Computed properties of Mg3AuB8 (P6/mmm)

This crystal was built from MgB2 (P6/mmm) by replacing 25% of the Mg by Au in an ordered pattern.

r2SCAN: meta-GGA DFT (our DFT code), gave the structure
HSE06: hybrid DFT (our DFT code), relaxed for itself
PET-OMAD-S: machine-learned potential, relaxed for itself

Computing times, on virtual CPUs of a shared AMD EPYC server
Method | k-points | One run
r2SCAN (our DFT code) | 9×6×6 | 30 s on 1 CPU
r2SCAN (VASP) | 9×6×6 | not given
MS2 (VASP) | 9×6×6 | not given
HSEsol (our DFT code) | 9×6×6 | 51 s on 4 CPUs
HSE06 (our DFT code) | 9×6×6 | 53 s on 4 CPUs
PET-OMAD-S | n/a | under 1 s on 1 CPU
One run is the wall time to compute the 12-atom cell from scratch, at fixed geometry with those k-points, plus any analysis of its bands, orbitals and charges, which differs between methods.

HSE06 tends to make a metal's bands too wide and its moments too large, so a GGA is often nearer to measurement. The density of states is a broadened average over interpolated bands, and can be 20% or more from the value at the Fermi level itself.

Hexagonal, P6/mmm (No. 191), with a = 6.121 Å, c = 3.621 Å
B 6m (0.1664, 0.3328, 1/2), 2d (1/3, 2/3, 1/2)
Au 1a (0, 0, 0)
Mg 3f (0, 1/2, 0)

At 0 K, PBEsol in our DFT code finds it unstable against strain. In r2SCAN it is unstable against its elements.

Property | r2SCAN | HSE06 | PET-OMAD-S
Formation energy (eV/atom) | 0.024 | 0.070 | 0.047
Volume per atom (Å³) | 9.79 | 9.75 | 9.64
Density of states within 0.4 eV of E_F (states/eV per atom) | 0.25 | 0.23 | n/a

It has no band gap in r2SCAN, and the states at the Fermi level are mainly B p. It has none in HSEsol or HSE06 either.